Relaxed structures: Pb4SnSeTe4

Films of Pb4SnSeTe4 with (11-20) faces were cut to different thicknesses. Each has the bulk's composition, and bare surfaces. Indices refer to the conventional cell of the ordered crystal (R-3m). The in-plane lattice was held at the bulk's, and all atoms relaxed.

Pb4SnSeTe4 (R-3m), relaxed in PBEsol:
{"group": "R-3m", "cell": {"a": 4.484, "c": 54.935}, "sites": [["Pb", "6c", 0, 0, 0.1969], ["Pb", "6c", 0, 0, 0.4006], ["Se", "3b", 0, 0, 0.5], ["Sn", "3a", 0, 0, 0], ["Te", "6c", 0, 0, 0.1017], ["Te", "6c", 0, 0, 0.3008]]}

Pb4SnSeTe4 (R-3m), relaxed in r2SCAN+rVV10:
{"group": "R-3m", "cell": {"a": 4.517, "c": 55.303}, "sites": [["Pb", "6c", 0, 0, 0.1969], ["Pb", "6c", 0, 0, 0.4006], ["Se", "3b", 0, 0, 0.5], ["Sn", "3a", 0, 0, 0], ["Te", "6c", 0, 0, 0.1017], ["Te", "6c", 0, 0, 0.3008]]}

The (11-20) surface of Pb4SnSeTe4 (R-3m), 4.5 Å film, relaxed in r2SCAN:
20
Lattice="18.7462 0.0002 0 -1.1027 7.7971 0 0 0 15.2425" pbc="T T F"
Te 1.589 1.491 6.512
Te 12.611 3.168 6.498
Te 5.033 4.629 6.498
Te 16.055 6.307 6.512
Pb 7.263 2.232 6.682
Pb 10.381 5.565 6.682
Pb 14.875 0.834 6.786
Sn -0.551 3.899 6.759
Pb 2.768 6.963 6.786
Se 9.373 0 6.874
Se 8.822 3.899 8.369
Sn 0 0 8.484
Pb 3.319 3.064 8.457
Pb 14.324 4.733 8.457
Pb 10.932 1.667 8.56
Pb 6.711 6.131 8.56
Te 5.584 0.731 8.745
Te 16.606 2.408 8.731
Te 1.037 5.389 8.731
Te 12.059 7.066 8.745

The (11-20) surface of Pb4SnSeTe4 (R-3m), 4.5 Å film, relaxed in PBEsol:
20
Lattice="18.4957 0.0011 0 -1.0876 7.6902 0 0 0 15.2425" pbc="T T F"
Te 1.562 1.474 6.433
Te 12.45 3.107 6.407
Te 4.958 4.585 6.407
Te 15.846 6.218 6.433
Se 9.248 0.001 6.731
Pb 7.16 2.232 6.781
Sn -0.544 3.845 6.822
Pb 10.248 5.459 6.781
Pb 14.679 0.808 6.868
Pb 2.729 6.884 6.868
Sn 0 0 8.421
Pb 3.272 3.039 8.374
Pb 14.136 4.653 8.374
Pb 10.792 1.614 8.461
Se 8.704 3.846 8.511
Pb 6.616 6.077 8.461
Te 5.502 0.739 8.836
Te 16.39 2.372 8.809
Te 1.018 5.319 8.809
Te 11.906 6.952 8.836

The (11-20) surface of Pb4SnSeTe4 (R-3m), 4.5 Å film, relaxed in r2SCAN+rVV10:
20
Lattice="18.619 -0.0005 0 -1.0955 7.7461 0 0 0 15.2425" pbc="T T F"
Te 1.577 1.481 6.511
Te 12.522 3.146 6.497
Te 5.001 4.6 6.497
Te 15.947 6.265 6.511
Pb 7.21 2.209 6.668
Pb 10.314 5.537 6.668
Pb 14.774 0.829 6.783
Sn -0.548 3.873 6.752
Pb 2.75 6.917 6.783
Se 9.309 0 6.889
Se 8.762 3.873 8.353
Sn 0 0 8.49
Pb 3.297 3.044 8.46
Pb 14.226 4.702 8.46
Pb 10.861 1.664 8.575
Pb 6.662 6.082 8.575
Te 5.549 0.727 8.746
Te 16.494 2.392 8.732
Te 1.029 5.354 8.732
Te 11.975 7.019 8.746

The (11-20) surface of Pb4SnSeTe4 (R-3m), 6.7 Å film, relaxed in r2SCAN:
30
Lattice="18.7462 0.0002 0 -1.1027 7.7971 0 0 0 17.4849" pbc="T T F"
Te 12.691 3.137 6.443
Te 4.952 4.66 6.443
Te 1.492 1.567 6.548
Te 16.151 6.23 6.548
Pb 14.701 0.956 6.563
Sn -0.551 3.899 6.65
Pb 2.943 6.842 6.563
Se 9.373 0 6.7
Pb 7.52 2.139 6.669
Pb 10.123 5.658 6.669
Sn 0 0 8.742
Te 5.622 0.805 8.742
Pb 11.12 1.698 8.742
Te 16.539 2.319 8.742
Pb 3.153 3.019 8.742
Se 8.822 3.899 8.742
Pb 14.491 4.778 8.742
Te 1.105 5.478 8.742
Pb 6.523 6.1 8.742
Te 12.021 6.992 8.742
Se 9.373 0 10.785
Pb 7.52 2.139 10.816
Sn -0.551 3.899 10.835
Pb 10.123 5.658 10.816
Pb 14.701 0.956 10.921
Te 1.492 1.567 10.937
Te 16.151 6.23 10.937
Pb 2.943 6.842 10.921
Te 12.691 3.137 11.042
Te 4.952 4.66 11.042

The (11-20) surface of Pb4SnSeTe4 (R-3m), 6.7 Å film, relaxed in PBEsol:
30
Lattice="18.4957 0.0011 0 -1.0876 7.6902 0 0 0 17.4849" pbc="T T F"
Te 12.507 3.116 6.501
Te 4.901 4.575 6.501
Pb 14.491 0.869 6.603
Te 1.476 1.513 6.591
Pb 7.395 2.212 6.623
Pb 10.013 5.479 6.623
Te 15.932 6.178 6.591
Pb 2.917 6.822 6.603
Se 9.248 0.001 6.708
Sn -0.544 3.845 6.703
Sn 0 0 8.742
Te 5.572 0.836 8.742
Pb 10.88 1.6 8.742
Te 16.305 2.251 8.742
Pb 3.182 3.017 8.742
Se 8.704 3.846 8.742
Pb 14.226 4.675 8.742
Te 1.103 5.44 8.742
Pb 6.528 6.091 8.742
Te 11.836 6.855 8.742
Se 9.248 0.001 10.777
Sn -0.544 3.845 10.782
Pb 14.491 0.869 10.882
Te 1.476 1.513 10.894
Pb 7.395 2.212 10.862
Pb 10.013 5.479 10.862
Te 15.932 6.178 10.894
Pb 2.917 6.822 10.882
Te 12.507 3.116 10.984
Te 4.901 4.575 10.984

The (11-20) surface of Pb4SnSeTe4 (R-3m), 6.7 Å film, relaxed in r2SCAN+rVV10:
30
Lattice="18.619 -0.0005 0 -1.0955 7.7461 0 0 0 17.4849" pbc="T T F"
Te 12.595 3.126 6.457
Te 4.928 4.62 6.457
Pb 14.641 0.927 6.568
Te 1.505 1.543 6.557
Sn -0.548 3.873 6.639
Te 16.019 6.202 6.557
Pb 2.883 6.819 6.568
Se 9.309 0 6.715
Pb 7.435 2.15 6.676
Pb 10.089 5.596 6.676
Sn 0 0 8.742
Te 5.562 0.785 8.742
Pb 11.019 1.669 8.742
Te 16.44 2.311 8.742
Pb 3.172 3.026 8.742
Se 8.762 3.873 8.742
Pb 14.352 4.72 8.742
Te 1.083 5.434 8.742
Pb 6.505 6.077 8.742
Te 11.962 6.961 8.742
Se 9.309 0 10.77
Pb 7.435 2.15 10.809
Sn -0.548 3.873 10.846
Pb 10.089 5.596 10.809
Pb 14.641 0.927 10.917
Te 1.505 1.543 10.928
Te 16.019 6.202 10.928
Pb 2.883 6.819 10.917
Te 12.595 3.126 11.027
Te 4.928 4.62 11.027

The (11-20) surface of Pb4SnSeTe4 (R-3m), 9.0 Å film, relaxed in r2SCAN:
40
Lattice="18.7462 0.0002 0 -1.1027 7.7971 0 0 0 19.7274" pbc="T T F"
Te 1.597 1.525 6.323
Te 12.574 3.132 6.326
Te 5.07 4.665 6.326
Te 16.047 6.272 6.323
Se 9.373 0 6.632
Pb 14.881 0.823 6.607
Pb 2.762 6.974 6.607
Pb 7.328 2.303 6.682
Sn -0.551 3.899 6.676
Pb 10.315 5.494 6.682
Sn 0 0 8.292
Pb 3.328 3.115 8.319
Pb 14.315 4.682 8.319
Pb 10.935 1.6 8.431
Pb 6.709 6.198 8.431
Se 8.822 3.899 8.54
Te 5.541 0.734 8.628
Te 16.582 2.357 8.632
Te 1.062 5.44 8.632
Te 12.102 7.064 8.628
Te 1.613 1.542 11.096
Te 12.654 3.165 11.099
Te 4.99 4.632 11.099
Te 16.03 6.256 11.096
Se 9.373 0 11.188
Pb 7.26 2.299 11.296
Pb 10.383 5.498 11.296
Pb 14.866 0.783 11.408
Sn -0.551 3.899 11.436
Pb 2.777 7.014 11.408
Pb 10.866 1.596 13.045
Pb 6.777 6.201 13.045
Sn 0 0 13.051
Pb 3.314 3.076 13.121
Se 8.822 3.899 13.095
Pb 14.33 4.721 13.121
Te 5.621 0.767 13.401
Te 16.598 2.374 13.405
Te 1.045 5.424 13.405
Te 12.022 7.031 13.401

The (11-20) surface of Pb4SnSeTe4 (R-3m), 9.0 Å film, relaxed in PBEsol:
40
Lattice="18.4957 0.0011 0 -1.0876 7.6902 0 0 0 19.7274" pbc="T T F"
Te 1.566 1.508 6.36
Te 12.399 3.075 6.35
Te 5.009 4.616 6.35
Te 15.843 6.183 6.36
Se 9.248 0.001 6.615
Pb 14.692 0.811 6.73
Pb 2.716 6.88 6.73
Pb 7.227 2.291 6.808
Sn -0.544 3.845 6.81
Pb 10.181 5.401 6.808
Pb 3.287 3.083 8.347
Pb 14.121 4.608 8.347
Sn 0 0 8.36
Pb 10.777 1.558 8.458
Pb 6.631 6.133 8.458
Te 5.461 0.728 8.749
Se 8.704 3.846 8.702
Te 11.948 6.963 8.749
Te 16.362 2.32 8.784
Te 1.047 5.371 8.784
Te 1.59 1.526 10.944
Te 15.818 6.165 10.944
Se 9.248 0.001 11.025
Te 12.491 3.118 10.978
Te 4.917 4.574 10.978
Pb 7.175 2.288 11.27
Pb 10.233 5.403 11.27
Pb 14.665 0.763 11.38
Sn -0.544 3.845 11.368
Pb 2.743 6.928 11.38
Sn 0 0 12.917
Pb 10.725 1.555 12.92
Pb 6.683 6.136 12.92
Pb 3.26 3.035 12.998
Pb 14.148 4.656 12.998
Se 8.704 3.846 13.112
Te 5.552 0.771 13.377
Te 16.386 2.338 13.367
Te 1.022 5.353 13.367
Te 11.856 6.92 13.377

The (11-20) surface of Pb4SnSeTe4 (R-3m), 9.0 Å film, relaxed in r2SCAN+rVV10:
40
Lattice="18.619 -0.0005 0 -1.0955 7.7461 0 0 0 19.7274" pbc="T T F"
Te 1.584 1.516 6.353
Te 12.482 3.106 6.351
Te 5.042 4.639 6.351
Te 15.94 6.229 6.353
Se 9.309 0 6.646
Pb 14.785 0.821 6.645
Pb 2.739 6.925 6.645
Pb 7.281 2.294 6.724
Sn -0.548 3.873 6.723
Pb 10.242 5.451 6.724
Sn 0 0 8.333
Pb 3.308 3.099 8.35
Pb 14.215 4.647 8.35
Pb 10.855 1.582 8.464
Pb 6.669 6.164 8.464
Se 8.762 3.873 8.605
Te 5.501 0.728 8.669
Te 16.469 2.34 8.69
Te 1.054 5.406 8.69
Te 12.023 7.018 8.669
Te 1.602 1.533 11.038
Te 15.922 6.213 11.038
Se 9.309 0 11.122
Te 12.57 3.145 11.059
Te 4.953 4.601 11.059
Pb 7.217 2.291 11.263
Pb 10.307 5.455 11.263
Pb 14.763 0.774 11.377
Sn -0.548 3.873 11.395
Pb 2.76 6.972 11.377
Sn 0 0 13.004
Pb 10.79 1.578 13.004
Pb 6.734 6.167 13.004
Pb 3.287 3.052 13.082
Se 8.762 3.873 13.082
Pb 14.237 4.694 13.082
Te 5.589 0.766 13.376
Te 16.488 2.356 13.375
Te 1.036 5.389 13.375
Te 11.934 6.979 13.376
